Relaxed structures: CaLa2CSn

In CaLa2CSn, one Sn atom in 6 was replaced by Si, Ga or In. All runs used one cell of 30 atoms, in which the atoms and the lattice relaxed.

CaLa2CSn (P2/m), relaxed in r2SCAN:
{"group": "P2/m", "cell": {"a": 5.053, "b": 5.211, "c": 5.205, "beta": 90.01}, "sites": [["C", "1d", 0.5, 0, 0], ["Ca", "1a", 0, 0, 0], ["La", "1e", 0.5, 0.5, 0], ["La", "1g", 0.5, 0, 0.5], ["Sn", "1f", 0, 0.5, 0.5]]}

CaLa2CSn (started in P2/m), relaxed in PBEsol:
{"group": "Pmmm", "cell": {"a": 4.993, "b": 5.127, "c": 5.137}, "sites": [["C", "1b", 0.5, 0, 0], ["Ca", "1a", 0, 0, 0], ["La", "1d", 0.5, 0, 0.5], ["La", "1f", 0.5, 0.5, 0], ["Sn", "1g", 0, 0.5, 0.5]]}

Si substituting for Sn in CaLa2CSn (P2/m), 1 in 6, relaxed in r2SCAN:
{"group": "C2/m", "cell": {"a": 14.466, "b": 10.386, "c": 11.323, "beta": 106.68}, "sites": [["C", "4e", 0.25, 0.25, 0], ["C", "8j", 0.0839, 0.2502, 0.3327], ["Ca", "4h", 0, 0.2676, 0.5], ["Ca", "8j", 0.171, 0.2309, 0.1697], ["La", "4f", 0.25, 0.25, 0.5], ["La", "4i", 0.0776, 0, 0.3421], ["La", "4i", 0.0862, 0.5, 0.3171], ["La", "4i", 0.2406, 0.5, 0.0113], ["La", "8j", 0.0808, 0.2511, 0.8387], ["Si", "2b", 0, 0.5, 0], ["Sn", "2a", 0, 0, 0], ["Sn", "4i", 0.1655, 0.5, 0.6671], ["Sn", "4i", 0.1666, 0, 0.6672]]}

Si substituting for Sn in CaLa2CSn (P2/m), 1 in 6, relaxed in PBEsol:
{"group": "C2/m", "cell": {"a": 14.267, "b": 10.245, "c": 11.181, "beta": 106.9}, "sites": [["C", "4e", 0.25, 0.25, 0], ["C", "8j", 0.0837, 0.2503, 0.3328], ["Ca", "4h", 0, 0.2614, 0.5], ["Ca", "8j", 0.1702, 0.2381, 0.1691], ["La", "4f", 0.25, 0.25, 0.5], ["La", "4i", 0.0795, 0, 0.3385], ["La", "4i", 0.085, 0.5, 0.3214], ["La", "4i", 0.2433, 0.5, 0.0078], ["La", "8j", 0.0809, 0.2519, 0.8384], ["Si", "2b", 0, 0.5, 0], ["Sn", "2a", 0, 0, 0], ["Sn", "4i", 0.1658, 0.5, 0.6669], ["Sn", "4i", 0.1663, 0, 0.6672]]}

Ga substituting for Sn in CaLa2CSn (P2/m), 1 in 6, relaxed in r2SCAN:
{"group": "C2/m", "cell": {"a": 14.494, "b": 10.378, "c": 11.353, "beta": 106.86}, "sites": [["C", "4e", 0.25, 0.25, 0], ["C", "8j", 0.0848, 0.2495, 0.3346], ["Ca", "4h", 0, 0.2624, 0.5], ["Ca", "8j", 0.17, 0.2372, 0.1691], ["Ga", "2b", 0, 0.5, 0], ["La", "4f", 0.25, 0.25, 0.5], ["La", "4i", 0.0781, 0, 0.3385], ["La", "4i", 0.0849, 0.5, 0.3211], ["La", "4i", 0.2441, 0.5, 0.0092], ["La", "8j", 0.0814, 0.2526, 0.8386], ["Sn", "2a", 0, 0, 0], ["Sn", "4i", 0.1658, 0.5, 0.6675], ["Sn", "4i", 0.1662, 0, 0.6667]]}

Ga substituting for Sn in CaLa2CSn (P2/m), 1 in 6, relaxed in PBEsol:
{"group": "C2/m", "cell": {"a": 14.297, "b": 10.228, "c": 11.212, "beta": 107.03}, "sites": [["C", "4e", 0.25, 0.25, 0], ["C", "8j", 0.0841, 0.2497, 0.3342], ["Ca", "4h", 0, 0.2575, 0.5], ["Ca", "8j", 0.1691, 0.2425, 0.1683], ["Ga", "2b", 0, 0.5, 0], ["La", "4f", 0.25, 0.25, 0.5], ["La", "4i", 0.0803, 0, 0.3364], ["La", "4i", 0.0846, 0.5, 0.3253], ["La", "4i", 0.2461, 0.5, 0.0057], ["La", "8j", 0.0816, 0.2522, 0.8372], ["Sn", "2a", 0, 0, 0], ["Sn", "4i", 0.166, 0.5, 0.6671], ["Sn", "4i", 0.1661, 0, 0.6669]]}

In substituting for Sn in CaLa2CSn (P2/m), 1 in 6, relaxed in r2SCAN:
{"group": "C2/m", "cell": {"a": 14.527, "b": 10.412, "c": 11.384, "beta": 106.99}, "sites": [["C", "4e", 0.25, 0.25, 0], ["C", "8j", 0.084, 0.2495, 0.3346], ["Ca", "4h", 0, 0.2505, 0.5], ["Ca", "8j", 0.1666, 0.25, 0.1666], ["In", "2b", 0, 0.5, 0], ["La", "4f", 0.25, 0.25, 0.5], ["La", "4i", 0.0828, 0, 0.3334], ["La", "4i", 0.0836, 0.5, 0.3325], ["La", "4i", 0.2499, 0.5, 0.001], ["La", "8j", 0.0832, 0.2504, 0.8343], ["Sn", "2a", 0, 0, 0], ["Sn", "4i", 0.1662, 0, 0.6664], ["Sn", "4i", 0.1664, 0.5, 0.6669]]}

In substituting for Sn in CaLa2CSn (P2/m), 1 in 6, relaxed in PBEsol:
{"group": "C2/m", "cell": {"a": 14.33, "b": 10.25, "c": 11.244, "beta": 107.13}, "sites": [["C", "4e", 0.25, 0.25, 0], ["C", "8j", 0.0836, 0.2495, 0.3343], ["Ca", "4h", 0, 0.2505, 0.5], ["Ca", "8j", 0.1665, 0.2498, 0.1665], ["In", "2b", 0, 0.5, 0], ["La", "4f", 0.25, 0.25, 0.5], ["La", "4i", 0.0831, 0, 0.3336], ["La", "4i", 0.0838, 0.5, 0.333], ["La", "4i", 0.25, 0.5, 0.0007], ["La", "8j", 0.0832, 0.2503, 0.8337], ["Sn", "2a", 0, 0, 0], ["Sn", "4i", 0.1664, 0, 0.6665], ["Sn", "4i", 0.1665, 0.5, 0.6668]]}
